Relaxed structures: Ho2PdZn

Films of Ho2PdZn with (110) faces were cut to different thicknesses. Each has the bulk's composition, and bare surfaces. The in-plane lattice was held at the bulk's, and all atoms relaxed.

The (110) surface of Ho2PdZn (P4/mmm), 5.0 Å film, spin-polarized, relaxed in PBEsol (VASP):
8
Lattice="6.8864 0 0 0 4.961 0 0 0 15.48" pbc="T T F"
Ho 1.77 0 6.427
Ho 5.116 0 6.427
Zn 0 2.481 6.734
Pd 3.443 2.481 6.8
Zn 0 0 8.746
Pd 3.443 0 8.68
Ho 1.77 2.481 9.053
Ho 5.116 2.481 9.053
